Relaxed structures: MgSiN2

Biaxial strain was applied to MgSiN2 in the (100) plane. Positive strain is tensile. The atoms and the rest of the lattice relaxed, so that the only stress is the imposed one.

MgSiN2 (Pna21), -1% biaxial strain in the (100) plane, relaxed in PBEsol (VASP):
{"group": "Pna2_1", "cell": {"a": 5.316, "b": 6.405, "c": 4.944}, "sites": [["Mg", "4a", 0.0858, 0.6222, 0.9869], ["N", "4a", 0.0499, 0.0968, 0.3493], ["N", "4a", 0.1105, 0.6548, 0.4101], ["Si", "4a", 0.0705, 0.1258, 0.9996]]}

MgSiN2 (Pna21), -2% biaxial strain in the (100) plane, relaxed in PBEsol (VASP):
{"group": "Pna2_1", "cell": {"a": 5.357, "b": 6.341, "c": 4.894}, "sites": [["Mg", "4a", 0.0877, 0.6214, 0.9854], ["N", "4a", 0.0514, 0.0979, 0.3511], ["N", "4a", 0.1125, 0.6543, 0.4102], ["Si", "4a", 0.0706, 0.1261, 0.9993]]}

MgSiN2 (Pna21), -3% biaxial strain in the (100) plane, relaxed in PBEsol (VASP):
{"group": "Pna2_1", "cell": {"a": 5.4, "b": 6.276, "c": 4.844}, "sites": [["Mg", "4a", 0.0897, 0.6206, 0.9837], ["N", "4a", 0.0527, 0.099, 0.3531], ["N", "4a", 0.1145, 0.6537, 0.4104], ["Si", "4a", 0.0707, 0.1264, 0.9989]]}

MgSiN2 (Pna21), -3% biaxial strain in the (100) plane, other dimensions held, relaxed in PBEsol (VASP):
{"group": "Pna2_1", "cell": {"a": 5.277, "b": 6.276, "c": 4.844}, "sites": [["Mg", "4a", 0.0862, 0.6213, 0.9858], ["N", "4a", 0.052, 0.0988, 0.3523], ["N", "4a", 0.1104, 0.6533, 0.4088], ["Si", "4a", 0.0715, 0.1261, 0.9992]]}
